Relaxed structures: Si2CN4

One point defect at a time was put into Si2CN4: N vacancy (3-fold site); Si vacancy; H interstitial. The perfect cell has 28 atoms. Its lattice was held, and the atoms relaxed.

A neutral N vacancy (3-fold site) in Si2CN4 (Aea2), 28-atom cell, spin-polarized, relaxed in PBE (VASP):
27
Lattice="-5.5278 0 -4.896 5.5278 0 -4.896 0 -7.0032 -2.448" pbc="T T T"
C 2.61 -6.91 -9.843
N 0.738 -3.692 -9.333
Si 0.535 -4.128 -7.656
Si -2.136 -2.876 -7.678
N -2.497 -1.221 -7.567
N 0.122 -5.772 -7.507
Si 3.189 -2.682 -7.519
N 2.517 -1.114 -7.509
C 0.005 -6.974 -7.429
N -3.354 -3.811 -6.835
N 2.045 -3.813 -6.832
N -0.66 -3.188 -6.808
Si 4.988 -2.965 -5.487
N 5.322 -1.256 -5.454
Si 2.204 -4.211 -5.147
Si -3.232 -4.077 -5.109
Si -0.497 -2.812 -5.098
N 2.438 -5.882 -4.941
N -0.116 -1.172 -4.852
N -2.849 -5.71 -4.796
N 3.553 -3.338 -4.472
N 0.722 -3.779 -4.303
N -2.01 -3.13 -4.3
Si 0.611 -4.254 -2.603
C 2.74 -0.048 -2.6
N 0.269 -5.927 -2.465
C 0.027 -0.092 -0.297

A neutral Si vacancy in Si2CN4 (Aea2), 28-atom cell, spin-polarized, relaxed in PBE (VASP):
27
Lattice="-5.5278 0 -4.896 5.5278 0 -4.896 0 -7.0032 -2.448" pbc="T T T"
Si -0.509 -2.846 -10.175
N -0.172 -1.189 -9.945
C 2.486 -6.947 -9.435
N 0.76 -3.748 -9.369
Si 0.6 -4.162 -7.696
Si -2.139 -2.848 -7.691
N 0.038 -5.767 -7.55
N -2.54 -1.208 -7.499
C -0.12 -6.963 -7.439
N -3.394 -3.815 -6.956
N 2.136 -4.115 -6.945
N -0.58 -3.113 -6.934
N 2.384 -1.02 -6.449
Si -3.281 -4.185 -5.248
Si 2.296 -4.177 -5.25
Si -0.463 -2.794 -5.209
N -2.943 -5.857 -5.143
N 2.551 -5.835 -4.896
N -0.328 -1.142 -4.84
N -1.967 -3.327 -4.654
N 0.804 -3.713 -4.484
N 3.551 -3.268 -4.472
Si 0.604 -4.161 -2.832
C 0.017 -6.999 -2.651
N 0.209 -5.802 -2.65
C 2.776 -0.018 -2.558
N -0.553 -3.19 -2.054

A neutral H interstitial in Si2CN4 (Aea2), 28-atom cell, spin-polarized, relaxed in PBE (VASP):
29
Lattice="-5.5278 0 -4.896 5.5278 0 -4.896 0 -7.0032 -2.448" pbc="T T T"
Si -0.497 -2.716 -10.144
N -0.158 -1.087 -9.84
N 0.735 -3.696 -9.391
Si 0.511 -4.127 -7.744
Si -2.176 -2.786 -7.659
Si 3.364 -2.615 -7.716
C -0.013 -6.938 -7.439
N 0.135 -5.734 -7.432
N -2.548 -1.148 -7.397
H 2.63 -4.792 -7.346
N 2.806 -1.139 -7.217
N 2.193 -3.912 -6.98
N -3.404 -3.768 -6.921
N -0.621 -3.114 -6.922
C -2.805 -6.931 -5.227
Si -3.249 -4.179 -5.212
Si 2.285 -4.118 -5.161
Si -0.504 -2.769 -5.224
C 2.805 -6.958 -4.982
N 2.63 -5.757 -4.976
N -0.154 -1.132 -4.937
N -2.968 -5.765 -4.712
N 0.758 -3.711 -4.478
N -2.024 -3.133 -4.483
N 3.522 -3.145 -4.459
Si 0.578 -4.072 -2.774
C 0 -6.892 -2.541
N 0.127 -5.687 -2.531
N -0.651 -3.07 -2.045
